Relaxed structures: Ta6Mo5Co

Films of Ta6Mo5Co with (001) faces were cut to different thicknesses. Each has the bulk's composition, and bare surfaces. Indices refer to the conventional cell of the ordered crystal (Immm). On the cubic axes of the simpler crystal in which Co and Mo aren't told apart, (001) is of the type {110}. The in-plane lattice was held at the bulk's, and all atoms relaxed.

The (001) surface of Ta6Mo5Co (Immm), 6.7 Å film, spin-polarized, relaxed in r2SCAN:
12
Lattice="6.3726 0 0 0 4.5118 0 0 0 17.4902" pbc="T T F"
Mo 0 2.256 6.528
Mo 3.186 2.256 6.486
Ta 1.595 0 6.574
Ta 4.778 0 6.574
Co 0 0 8.745
Mo 3.186 0 8.745
Ta 1.566 2.256 8.745
Ta 4.807 2.256 8.745
Ta 1.595 0 10.916
Ta 4.778 0 10.916
Mo 0 2.256 10.962
Mo 3.186 2.256 11.004

The (001) surface of Ta6Mo5Co (Immm), 6.7 Å film, spin-polarized, relaxed in PBEsol:
12
Lattice="6.3334 0 0 0 4.484 0 0 0 17.4902" pbc="T T F"
Mo 3.167 2.242 6.509
Ta 1.577 0 6.601
Ta 4.757 0 6.601
Mo 0 2.242 6.56
Co 0 0 8.745
Mo 3.167 0 8.745
Ta 1.557 2.242 8.745
Ta 4.776 2.242 8.745
Ta 1.577 0 10.889
Ta 4.757 0 10.889
Mo 0 2.242 10.93
Mo 3.167 2.242 10.981

The (001) surface of Ta6Mo5Co (Immm), 6.7 Å film, spin-polarized, relaxed in r2SCAN+rVV10:
12
Lattice="6.3558 0 0 0 4.4997 0 0 0 17.4902" pbc="T T F"
Mo 0 2.25 6.531
Mo 3.178 2.25 6.488
Ta 1.59 0 6.575
Ta 4.766 0 6.575
Co 0 0 8.745
Mo 3.178 0 8.745
Ta 1.561 2.25 8.745
Ta 4.794 2.25 8.745
Ta 1.59 0 10.915
Ta 4.766 0 10.915
Mo 0 2.25 10.959
Mo 3.178 2.25 11.003

The (001) surface of Ta6Mo5Co (Immm), 13.5 Å film, relaxed in r2SCAN:
24
Lattice="6.3726 0 0 0 4.5118 0 0 0 24.2199" pbc="T T F"
Mo 3.186 2.256 6.473
Ta 1.583 0 6.592
Ta 4.79 0 6.592
Mo 0 2.256 6.557
Co 0 0 8.698
Mo 3.186 0 8.725
Ta 1.589 2.256 8.721
Ta 4.784 2.256 8.721
Mo 0 2.256 10.933
Ta 1.594 0 10.987
Ta 4.778 0 10.987
Mo 3.186 2.256 10.978
Mo 0 0 13.242
Ta 1.592 2.256 13.233
Ta 4.781 2.256 13.233
Mo 3.186 0 13.287
Ta 1.598 0 15.499
Ta 4.775 0 15.499
Mo 0 2.256 15.495
Co 3.186 2.256 15.522
Ta 1.603 2.256 17.628
Ta 4.769 2.256 17.628
Mo 0 0 17.747
Mo 3.186 0 17.663

The (001) surface of Ta6Mo5Co (Immm), 13.5 Å film, relaxed in PBEsol:
24
Lattice="6.3334 0 0 0 4.484 0 0 0 24.2199" pbc="T T F"
Mo 3.167 2.242 6.522
Ta 1.573 0 6.621
Ta 4.76 0 6.621
Mo 0 2.242 6.595
Co 0 0 8.731
Mo 3.167 0 8.75
Ta 1.575 2.242 8.742
Ta 4.759 2.242 8.742
Mo 0 2.242 10.947
Ta 1.583 0 10.99
Ta 4.751 0 10.99
Mo 3.167 2.242 10.985
Mo 0 0 13.235
Ta 1.584 2.242 13.23
Ta 4.749 2.242 13.23
Mo 3.167 0 13.273
Ta 1.592 0 15.478
Ta 4.741 0 15.478
Mo 0 2.242 15.47
Co 3.167 2.242 15.489
Mo 3.167 0 17.625
Ta 1.594 2.242 17.599
Ta 4.74 2.242 17.599
Mo 0 0 17.698

The (001) surface of Ta6Mo5Co (Immm), 13.5 Å film, relaxed in r2SCAN+rVV10:
24
Lattice="6.3558 0 0 0 4.4997 0 0 0 24.2199" pbc="T T F"
Mo 3.178 2.25 6.482
Ta 1.579 0 6.601
Ta 4.777 0 6.601
Mo 0 2.25 6.567
Co 0 0 8.709
Mo 3.178 0 8.734
Ta 1.584 2.25 8.731
Ta 4.772 2.25 8.731
Mo 0 2.25 10.936
Ta 1.59 0 10.988
Ta 4.766 0 10.988
Mo 3.178 2.25 10.981
Mo 0 0 13.239
Ta 1.588 2.25 13.232
Ta 4.767 2.25 13.232
Mo 3.178 0 13.284
Ta 1.594 0 15.489
Ta 4.762 0 15.489
Mo 0 2.25 15.486
Co 3.178 2.25 15.511
Ta 1.599 2.25 17.619
Ta 4.757 2.25 17.619
Mo 0 0 17.738
Mo 3.178 0 17.653

The (001) surface of Ta6Mo5Co (Immm), 20.2 Å film, relaxed in r2SCAN:
36
Lattice="6.3726 0 0 0 4.5118 0 0 0 30.9497" pbc="T T F"
Mo 3.186 2.256 6.445
Mo 0 2.256 6.525
Ta 1.58 0 6.566
Ta 4.793 0 6.566
Co 0 0 8.671
Mo 3.186 0 8.702
Ta 1.587 2.256 8.698
Ta 4.785 2.256 8.698
Mo 0 2.256 10.909
Ta 1.595 0 10.963
Ta 4.778 0 10.963
Mo 3.186 2.256 10.952
Mo 0 0 13.213
Ta 1.594 2.256 13.225
Ta 4.779 2.256 13.225
Mo 3.186 0 13.259
Ta 1.598 0 15.475
Ta 4.774 0 15.475
Mo 0 2.256 15.475
Co 3.186 2.256 15.475
Mo 0 0 17.736
Mo 3.186 0 17.691
Ta 1.594 2.256 17.724
Ta 4.779 2.256 17.724
Ta 1.595 0 19.987
Ta 4.778 0 19.987
Mo 0 2.256 20.041
Mo 3.186 2.256 19.998
Mo 3.186 0 22.248
Co 0 0 22.279
Ta 1.587 2.256 22.252
Ta 4.785 2.256 22.252
Ta 1.58 0 24.383
Ta 4.793 0 24.383
Mo 0 2.256 24.425
Mo 3.186 2.256 24.504

The (001) surface of Ta6Mo5Co (Immm), 20.2 Å film, relaxed in PBEsol:
36
Lattice="6.3334 0 0 0 4.484 0 0 0 30.9497" pbc="T T F"
Mo 3.167 2.242 6.513
Ta 1.57 0 6.621
Ta 4.763 0 6.621
Mo 0 2.242 6.586
Co 0 0 8.727
Mo 3.167 0 8.749
Ta 1.574 2.242 8.743
Ta 4.759 2.242 8.743
Mo 0 2.242 10.946
Ta 1.583 0 10.99
Ta 4.75 0 10.99
Mo 3.167 2.242 10.982
Mo 0 0 13.23
Ta 1.585 2.242 13.242
Ta 4.748 2.242 13.242
Mo 3.167 0 13.271
Ta 1.59 0 15.475
Ta 4.744 0 15.475
Mo 0 2.242 15.475
Co 3.167 2.242 15.475
Mo 0 0 17.72
Mo 3.167 0 17.679
Ta 1.585 2.242 17.708
Ta 4.748 2.242 17.708
Ta 1.583 0 19.96
Ta 4.75 0 19.96
Mo 0 2.242 20.004
Mo 3.167 2.242 19.968
Co 0 0 22.223
Mo 3.167 0 22.201
Ta 1.574 2.242 22.207
Ta 4.759 2.242 22.207
Ta 1.57 0 24.329
Ta 4.763 0 24.329
Mo 0 2.242 24.364
Mo 3.167 2.242 24.437

The (001) surface of Ta6Mo5Co (Immm), 20.2 Å film, relaxed in r2SCAN+rVV10:
36
Lattice="6.3558 0 0 0 4.4997 0 0 0 30.9497" pbc="T T F"
Mo 0 2.25 6.545
Mo 3.178 2.25 6.464
Ta 1.576 0 6.586
Ta 4.78 0 6.586
Co 0 0 8.693
Mo 3.178 0 8.721
Ta 1.582 2.25 8.717
Ta 4.773 2.25 8.717
Mo 0 2.25 10.922
Ta 1.59 0 10.975
Ta 4.766 0 10.975
Mo 3.178 2.25 10.964
Mo 0 0 13.22
Ta 1.59 2.25 13.232
Ta 4.766 2.25 13.232
Mo 3.178 0 13.266
Ta 1.595 0 15.475
Ta 4.761 0 15.475
Mo 0 2.25 15.475
Co 3.178 2.25 15.475
Mo 0 0 17.73
Mo 3.178 0 17.684
Ta 1.59 2.25 17.717
Ta 4.766 2.25 17.717
Ta 1.59 0 19.975
Ta 4.766 0 19.975
Mo 0 2.25 20.028
Mo 3.178 2.25 19.985
Mo 3.178 0 22.229
Ta 1.582 2.25 22.233
Ta 4.773 2.25 22.233
Co 0 0 22.257
Ta 1.576 0 24.364
Ta 4.78 0 24.364
Mo 0 2.25 24.405
Mo 3.178 2.25 24.486
